Trigonal ScFeCl6 from first principles

The starting structure is that of FeCl3 (R-3), with half of the Fe replaced by Sc in one ordered arrangement.

Method
The geometry is from rev-vdW-DF2 (VASP, 450 eV cutoff) under symmetry constraints. Single-point runs followed with the hybrid HSEsol (VASP), LAK (VASP) and PBEsol (GPAW).

Computing times, on virtual CPUs of a shared server
Method | k-points | One run
rev-vdW-DF2 (VASP) | 5×5×5 | not given
PBEsol (GPAW) | 5×5×5 | 5.6 min on 2 CPUs
LAK (VASP) | 5×5×5 | not given
HSEsol (VASP) | 3×3×3 | not given
One run is the wall time to compute the 8-atom cell from scratch, at fixed geometry with those k-points, plus any analysis of its bands, orbitals and charges, which differs between methods.

The spins were started parallel, and another order may lie lower.

Properties
Band gap (eV): rev-vdW-DF2 gives 0.58, HSEsol gives 2.88, LAK gives 1.81, PBEsol gives 0.68
Formation energy (eV/atom): rev-vdW-DF2 gives −1.564
Spin moment per atom (μB): rev-vdW-DF2 gives 0.62, HSEsol gives 0.62, LAK gives 0.62, PBEsol gives 0.62
Volume per atom (Å³): rev-vdW-DF2 gives 23.89

In rev-vdW-DF2 the valence edge is mainly Cl p and Fe d; the conduction edge is mainly Fe d. Local-orbital LDA in the program CP2K disagrees on the volume per atom, giving 21.98 Å³.

Stability
At 0 K, local-orbital LDA in the program CP2K finds no imaginary vibration at the zone centre.

Structure
The crystal is trigonal (R3). Its primitive cell in POSCAR format:
ScFeCl6
1.0
3.0905 1.7843 5.7765
-3.0905 1.7843 5.7765
0 -3.5686 5.7765
Cl Sc Fe
6 1 1
Direct
0.9093 0.5717 0.2779
0.2779 0.9093 0.5717
0.4376 0.7346 0.0686
0.7346 0.0686 0.4376
0.0686 0.4376 0.7346
0.5717 0.2779 0.9093
0.3337 0.3337 0.3337
0.6665 0.6665 0.6665

Sc has 6 Cl at 2.48 Å; Fe has 6 Cl at 2.40 Å.